Relaxed structures: TaTi3Co12

Hydrostatic pressure was applied to TaTi3Co12. The atoms and the lattice relaxed at each pressure.

TaTi3Co12 (Immm), spin-polarized, relaxed in r2SCAN (doubtful):
{"group": "Immm", "cell": {"a": 4.982, "b": 7.694, "c": 9.97}, "sites": [["Co", "2b", 0, 0.5, 0.5], ["Co", "2d", 0, 0.5, 0], ["Co", "4i", 0, 0, 0.2523], ["Co", "16o", 0.2483, 0.249, 0.3741], ["Ta", "2a", 0, 0, 0], ["Ti", "2c", 0, 0, 0.5], ["Ti", "4j", 0, 0.5, 0.2504]]}

TaTi3Co12 (Immm), at 1.5 GPa, spin-polarized, relaxed in r2SCAN (doubtful):
{"group": "Immm", "cell": {"a": 4.973, "b": 7.66, "c": 9.953}, "sites": [["Co", "2b", 0, 0.5, 0.5], ["Co", "2d", 0, 0.5, 0], ["Co", "4i", 0, 0, 0.2523], ["Co", "16o", 0.2483, 0.2488, 0.3741], ["Ta", "2a", 0, 0, 0], ["Ti", "2c", 0, 0, 0.5], ["Ti", "4j", 0, 0.5, 0.2507]]}

TaTi3Co12 (Immm), at 1.5 GPa, spin-polarized, relaxed in PBEsol:
{"group": "Immm", "cell": {"a": 5.025, "b": 7.193, "c": 10.048}, "sites": [["Co", "2b", 0, 0.5, 0.5], ["Co", "2d", 0, 0.5, 0], ["Co", "4i", 0, 0, 0.2513], ["Co", "16o", 0.248, 0.248, 0.3738], ["Ta", "2a", 0, 0, 0], ["Ti", "2c", 0, 0, 0.5], ["Ti", "4j", 0, 0.5, 0.251]]}

TaTi3Co12 (Immm), at 3 GPa, spin-polarized, relaxed in r2SCAN (doubtful):
{"group": "Immm", "cell": {"a": 4.965, "b": 7.628, "c": 9.936}, "sites": [["Co", "2b", 0, 0.5, 0.5], ["Co", "2d", 0, 0.5, 0], ["Co", "4i", 0, 0, 0.2523], ["Co", "16o", 0.2483, 0.2487, 0.3741], ["Ta", "2a", 0, 0, 0], ["Ti", "2c", 0, 0, 0.5], ["Ti", "4j", 0, 0.5, 0.2508]]}

TaTi3Co12 (Immm), at 3 GPa, spin-polarized, relaxed in PBEsol:
{"group": "Immm", "cell": {"a": 5.015, "b": 7.175, "c": 10.027}, "sites": [["Co", "2b", 0, 0.5, 0.5], ["Co", "2d", 0, 0.5, 0], ["Co", "4i", 0, 0, 0.2514], ["Co", "16o", 0.248, 0.248, 0.3738], ["Ta", "2a", 0, 0, 0], ["Ti", "2c", 0, 0, 0.5], ["Ti", "4j", 0, 0.5, 0.251]]}

TaTi3Co12 (Immm), at 4.5 GPa, spin-polarized, relaxed in r2SCAN (doubtful):
{"group": "Immm", "cell": {"a": 4.957, "b": 7.595, "c": 9.92}, "sites": [["Co", "2b", 0, 0.5, 0.5], ["Co", "2d", 0, 0.5, 0], ["Co", "4i", 0, 0, 0.2522], ["Co", "16o", 0.2484, 0.2485, 0.3741], ["Ta", "2a", 0, 0, 0], ["Ti", "2c", 0, 0, 0.5], ["Ti", "4j", 0, 0.5, 0.2509]]}

TaTi3Co12 (Immm), at 4.5 GPa, spin-polarized, relaxed in PBEsol:
{"group": "Immm", "cell": {"a": 5.004, "b": 7.158, "c": 10.006}, "sites": [["Co", "2b", 0, 0.5, 0.5], ["Co", "2d", 0, 0.5, 0], ["Co", "4i", 0, 0, 0.2514], ["Co", "16o", 0.248, 0.2479, 0.3737], ["Ta", "2a", 0, 0, 0], ["Ti", "2c", 0, 0, 0.5], ["Ti", "4j", 0, 0.5, 0.251]]}
